Fe4CoAl (P4/mmm)

The starting structure is a calculated one from the Alexandria database (agm005863615).

How was it computed?
Structure relaxed by r2SCAN in our DFT code. Also run on that structure: the hybrid HSE06 (our DFT code). Relaxed separately: PBEsol (our DFT code).

Computing times, on virtual CPUs of a shared AMD EPYC server
Method | k-points | One run
r2SCAN (our DFT code) | 13×13×5 | 69 s on 1 CPU
r2SCAN (VASP) | 13×13×5 | not given
PBEsol (our DFT code) | 13×13×5 | 48 s on 1 CPU
r2SCAN+rVV10 (our DFT code) | 13×13×5 | 45 s on 1 CPU
HSE06 (our DFT code) | 12×12×5 | 46 s on 12 CPUs
PBEsol+DMFT (w2dynamics) | 12×12×4 | not given
One run is the wall time to compute the 6-atom cell from scratch, at fixed geometry with those k-points, plus any analysis of its bands, orbitals and charges, which differs between methods. DMFT's k-points and times are for primitive cells, which can have fewer atoms, and one run covers its bands and all the iterations of its loop.

r2SCAN tends to overstate a metal's moments. HSE06 tends to make a metal's bands too wide and its moments too large, so a GGA is often nearer to measurement. Bulk Fe4CoAl was computed with parallel spins. At its relaxed geometry under PBEsol, the lower of two antiparallel starts ends within 15 meV per magnetic atom, so the true order is left open. That test may not hold for r2SCAN, which finds much larger moments.

Where are the atoms?
data_Fe4CoAl
_symmetry_space_group_name_H-M 'P4/mmm'
_symmetry_Int_Tables_number 123
_cell_length_a 2.945
_cell_length_b 2.945
_cell_length_c 8.231
_cell_angle_alpha 90
_cell_angle_beta 90
_cell_angle_gamma 90
loop_
_atom_site_label
_atom_site_fract_x
_atom_site_fract_y
_atom_site_fract_z
Al1 0.5 0.5 0.5
Fe1 0 0 0.3285
Fe2 0.5 0.5 0.1652
Co1 0 0 0

What does the calculation predict?
Property | Method and value
Formation energy (eV/atom) | r2SCAN gives −0.138, PBEsol gives −0.110
Spin moment per atom (μB) | r2SCAN gives 2.02, HSE06 gives 2.15, PBEsol gives 1.44
Volume per atom (Å³) | r2SCAN gives 11.90, PBEsol gives 11.06
Bulk modulus (GPa) | PBEsol gives 197

It has no band gap in r2SCAN, and the states at the Fermi level are mainly Fe d. It has none in HSE06 either. The machine-learned potential PET-OMat-S disagrees on the bulk modulus, giving 135 GPa. Dynamical mean-field theory (PBEsol+DMFT in w2dynamics; U = 7.3 eV and J = 0.88 eV on Co d; U = 6.6 eV and J = 0.82 eV on Fe d) describes the paramagnet at 600 K. Such results depend on U and J. The paramagnet is a bad metal, in which d electrons of Fe scatter too strongly to form quasiparticles, so it has no mass enhancement. It has unscreened d moments of up to 2.3 μB.

What is known of its stability?
At 0 K, PBEsol finds no imaginary vibration at the zone centre.